Orthorhombic Na2GeS3 from first principles

This crystal was derived from Ag2GeS3 (Cmc21) by replacing Ag by Na.

Structure relaxed by r2SCAN in the program VASP. Also run on that structure: the hybrid r2SCAN0 (VASP). Relaxed separately: PBE (GPAW) and the machine-learned potential MACE-MPA-0.

Computing times, on virtual CPUs of a shared server
Method | k-points | One run
r2SCAN (VASP) | 5×5×4 | not given
r2SCAN (GPAW) | 5×5×4 | 4.1 min on 2 CPUs
PBE (GPAW) | 5×5×4 | 2.4 min on 2 CPUs
rSCAN (GPAW) | 5×5×4 | 4.4 min on 2 CPUs
r2SCAN0 (VASP) | 3×3×2 | not given
MACE-MPA-0 | n/a | under 1 s on 1 CPU
One run is the wall time to compute the 12-atom cell from scratch, at fixed geometry with those k-points, plus any analysis of its bands, orbitals and charges, which differs between methods.

The cell's proportions changed by 22% as it relaxed. The formation energy's elemental references include the S8 molecule.

Orthorhombic, Cmc21 (No. 36), with a = 13.146 Å, b = 7.730 Å, c = 5.862 Å
S 4a (0, 0.382, 0.366), 8b (0.3590, 0.297, 0.409)
Ge 4a (0, 0.661, 0.480)
Na 8b (0.1646, 0.156, 0.426)

Na has 5 S at 2.78 to 3.07 Å; Ge has 4 S at 2.17 to 2.29 Å.

At 0 K, MACE-MPA-0 finds no imaginary vibration in a supercell of 24 atoms.

Property | Method and value
Band gap (eV) | r2SCAN gives 2.94, r2SCAN0 gives 4.61, PBE gives 2.24
Formation energy (eV/atom) | r2SCAN gives −0.990, PBE gives −0.845, MACE-MPA-0 gives −0.842
Volume per atom (Å³) | r2SCAN gives 24.82, PBE gives 25.77, MACE-MPA-0 gives 25.66
Bulk modulus (GPa) | MACE-MPA-0 gives 28
Harmonic-mean electron mass (m_e) | PBE gives 0.466
Harmonic-mean hole mass (m_e) | r2SCAN gives 1.36, PBE gives 1.40

In r2SCAN the gap is indirect; the valence edge is mainly S p; the conduction edge is mainly S p and Ge s.